Relaxed structures: ZrTe

In ZrTe, every Zr atom was replaced by Co, Ni or Pt. Each began in the structure of ZrTe, and the atoms and the lattice relaxed within its symmetry.

ZrTe (P63/mmc), relaxed in PBEsol (our DFT code):
{"group": "P6_3/mmc", "cell": {"a": 3.689, "c": 7.859}, "sites": [["Te", "2c", "1/3", "2/3", 0.25], ["Zr", "2a", 0, 0, 0]]}

CoTe (P63/mmc), relaxed in vdW-DF-cx (SIESTA):
{"group": "P6_3/mmc", "cell": {"a": 3.903, "c": 5.296}, "sites": [["Co", "2a", 0, 0, 0], ["Te", "2c", "1/3", "2/3", 0.25]]}

NiTe (P63/mmc), relaxed in vdW-DF-cx (SIESTA):
{"group": "P6_3/mmc", "cell": {"a": 4.021, "c": 5.271}, "sites": [["Ni", "2a", 0, 0, 0], ["Te", "2c", "1/3", "2/3", 0.25]]}

PtTe (P63/mmc), relaxed in PBEsol (our DFT code):
{"group": "P6_3/mmc", "cell": {"a": 4.226, "c": 5.537}, "sites": [["Pt", "2a", 0, 0, 0], ["Te", "2c", "1/3", "2/3", 0.25]]}

PtTe (P63/mmc), relaxed in PBE (GPAW):
{"group": "P6_3/mmc", "cell": {"a": 4.269, "c": 5.629}, "sites": [["Pt", "2a", 0, 0, 0], ["Te", "2c", "1/3", "2/3", 0.25]]}

PtTe (P63/mmc), relaxed in vdW-DF-cx (SIESTA):
{"group": "P6_3/mmc", "cell": {"a": 4.288, "c": 5.578}, "sites": [["Pt", "2a", 0, 0, 0], ["Te", "2c", "1/3", "2/3", 0.25]]}

PtTe (P63/mmc), held on the lattice of ZrTe, relaxed in PBEsol (our DFT code):
{"group": "P6_3/mmc", "cell": {"a": 3.689, "c": 7.859}, "sites": [["Pt", "2a", 0, 0, 0], ["Te", "2c", "1/3", "2/3", 0.25]]}

PtTe (P63/mmc), held on the lattice of ZrTe, relaxed in PBE (GPAW):
{"group": "P6_3/mmc", "cell": {"a": 3.744, "c": 7.906}, "sites": [["Pt", "2a", 0, 0, 0], ["Te", "2c", "1/3", "2/3", 0.25]]}

PtTe (P63/mmc), held on the lattice of ZrTe, relaxed in r2SCAN (our DFT code):
{"group": "P6_3/mmc", "cell": {"a": 3.762, "c": 7.874}, "sites": [["Pt", "2a", 0, 0, 0], ["Te", "2c", "1/3", "2/3", 0.25]]}

PtTe (P63/mmc), held on the lattice of ZrTe, relaxed in vdW-DF-cx (SIESTA):
{"group": "P6_3/mmc", "cell": {"a": 3.733, "c": 7.912}, "sites": [["Pt", "2a", 0, 0, 0], ["Te", "2c", "1/3", "2/3", 0.25]]}
